Relaxed structures: GaBi

One point defect at a time was put into GaBi: Ga-on-Bi antisite; Cu interstitial. The perfect cell has 32 atoms. Its lattice was held, and the atoms relaxed.

A neutral Ga-on-Bi antisite in GaBi (F-43m), 32-atom cell, relaxed in PBE:
{"group": "I-43m", "cell": {"a": 12.905}, "sites": [["Bi", "6b", 0, 0, 0.5], ["Bi", "24g", 0.0026, 0.2474, 0.2474], ["Ga", "2a", 0, 0, 0], ["Ga", "8c", 0.1129, 0.1129, 0.1129], ["Ga", "24g", 0.1259, 0.1259, 0.6263]]}

A neutral Cu interstitial in GaBi (F-43m), 32-atom cell, relaxed in PBE:
{"group": "R3m", "cell": {"a": 18.251, "c": 11.176}, "sites": [["Bi", "3a", 0, 0, 0.2516], ["Bi", "9b", 0.0866, 0.1733, 0.925], ["Bi", "9b", 0.165, 0.0825, 0.5878], ["Bi", "9b", 0.1672, 0.3344, 0.5814], ["Bi", "18c", 0.0833, 0.4162, 0.923], ["Cu", "3a", 0, 0, 0.8686], ["Ga", "3a", 0, 0, 0.5004], ["Ga", "9b", 0.0836, 0.1672, 0.1757], ["Ga", "9b", 0.1645, 0.0822, 0.8373], ["Ga", "9b", 0.1696, 0.3393, 0.8287], ["Ga", "18c", 0.084, 0.4159, 0.1723]]}
